Relaxed structures: AgIn

The amount of Cd in AgIn was varied, by putting it in place of one Ag atom (next to 6 Ag and 6 In) in cells of 20 and 10 atoms. In each cell the atoms and the lattice relaxed.

AgIn (Pm), relaxed in r2SCAN (VASP):
{"group": "Pm", "cell": {"a": 5.475, "b": 4.696, "c": 8.406, "beta": 104.2}, "sites": [["Ag", "1a", 0.3117, 0, 0.0146], ["Ag", "1a", 0.7693, 0, 0.8062], ["Ag", "1a", 0.8635, 0, 0.1663], ["Ag", "1b", 0.0652, 0.5, 0.8024], ["Ag", "1b", 0.5137, 0.5, 0.6004], ["In", "1a", 0.2191, 0, 0.6516], ["In", "1a", 0.5279, 0, 0.3854], ["In", "1b", 0.1919, 0.5, 0.1756], ["In", "1b", 0.6185, 0.5, 0.9628], ["In", "1b", 0.9191, 0.5, 0.4346]]}

AgIn (Pm), relaxed in PBEsol (VASP):
{"group": "Pm", "cell": {"a": 5.456, "b": 4.775, "c": 8.09, "beta": 108.42}, "sites": [["Ag", "1a", 0.3118, 0, 0.0142], ["Ag", "1a", 0.7606, 0, 0.8016], ["Ag", "1a", 0.8794, 0, 0.1768], ["Ag", "1b", 0.0557, 0.5, 0.8025], ["Ag", "1b", 0.5001, 0.5, 0.5937], ["In", "1a", 0.1941, 0, 0.6421], ["In", "1a", 0.5398, 0, 0.3976], ["In", "1b", 0.2263, 0.5, 0.1854], ["In", "1b", 0.6272, 0.5, 0.9681], ["In", "1b", 0.9049, 0.5, 0.418]]}

Cd substituting for Ag (next to 6 Ag and 6 In) in AgIn (Pm), 10% Cd, relaxed in r2SCAN (VASP):
20
Lattice="6.0234 4.5699 -0.0503 6.0234 -4.5699 -0.0503 -2.941 0 -7.7396" pbc="T T T"
Ag 4.79 0.058 -7.678
Ag -1.233 -0.058 -7.627
Ag 1.637 0.009 -6.477
Ag 7.661 -0.009 -6.527
In 3.773 -2.285 -6.354
In 3.65 2.285 -6.184
In 5.283 0.049 -4.78
In -0.74 -0.049 -4.73
In 1.443 -2.285 -4.524
In 7.287 -2.285 -4.475
Ag 4.475 -2.285 -3.306
Ag 4.403 2.285 -3.22
In 8.503 -0.002 -2.793
In 2.479 0.002 -2.743
Ag 5.187 -0.052 -1.598
Ag 11.211 0.052 -1.648
Ag 6.974 -2.285 -1.544
Cd 6.805 2.285 -1.536
In 3.773 -2.285 -0.338
In 3.698 2.285 -0.319

Cd substituting for Ag (next to 6 Ag and 6 In) in AgIn (Pm), 10% Cd, relaxed in PBEsol (VASP):
20
Lattice="5.9191 4.5526 -0.0737 5.9191 -4.5526 -0.0737 -2.8589 0 -7.6069" pbc="T T T"
Ag 4.756 0.053 -7.58
Ag -1.163 -0.053 -7.507
Ag 1.669 0.007 -6.366
Ag 7.588 -0.007 -6.44
In 3.754 -2.276 -6.275
In 3.642 2.276 -6.122
In 5.202 0.051 -4.692
In -0.718 -0.051 -4.618
In 1.423 -2.276 -4.486
In 7.165 -2.276 -4.477
Ag 4.38 -2.276 -3.258
Ag 4.282 2.276 -3.172
In 8.347 -0.003 -2.799
In 2.428 0.003 -2.725
Ag 11.033 0.051 -1.667
Ag 6.853 -2.276 -1.566
Ag 5.114 -0.051 -1.593
Cd 6.689 2.276 -1.558
In 3.712 -2.276 -0.335
In 3.638 2.276 -0.306

Cd substituting for Ag (next to 6 Ag and 6 In) in AgIn (Pm), 20% Cd, relaxed in r2SCAN (VASP):
10
Lattice="0 -4.542 0 -6.2855 0 0.1536 3.3546 0 -7.7256" pbc="T T T"
Ag -1.144 0 -7.541
Ag 1.737 0 -6.334
In -2.312 -2.271 -6.06
In -0.692 0 -4.65
In 1.494 -2.271 -4.477
Ag -1.55 -2.271 -3.131
In -3.543 0 -2.653
Cd -5.386 -2.271 -1.365
Ag -0.874 0 -1.425
In -2.385 -2.271 -0.224

Cd substituting for Ag (next to 6 Ag and 6 In) in AgIn (Pm), 20% Cd, relaxed in PBEsol (VASP):
10
Lattice="0 -4.5112 0 -6.1832 0 0.177 3.3309 0 -7.6384" pbc="T T T"
Ag -1.074 0 -7.431
Ag 1.782 0 -6.255
In -2.244 -2.256 -5.983
In -0.654 0 -4.554
In 1.474 -2.256 -4.448
Ag -1.564 -2.256 -3.075
In -3.486 0 -2.613
Ag -0.841 0 -1.406
Cd -5.298 -2.256 -1.341
In -2.358 -2.256 -0.202
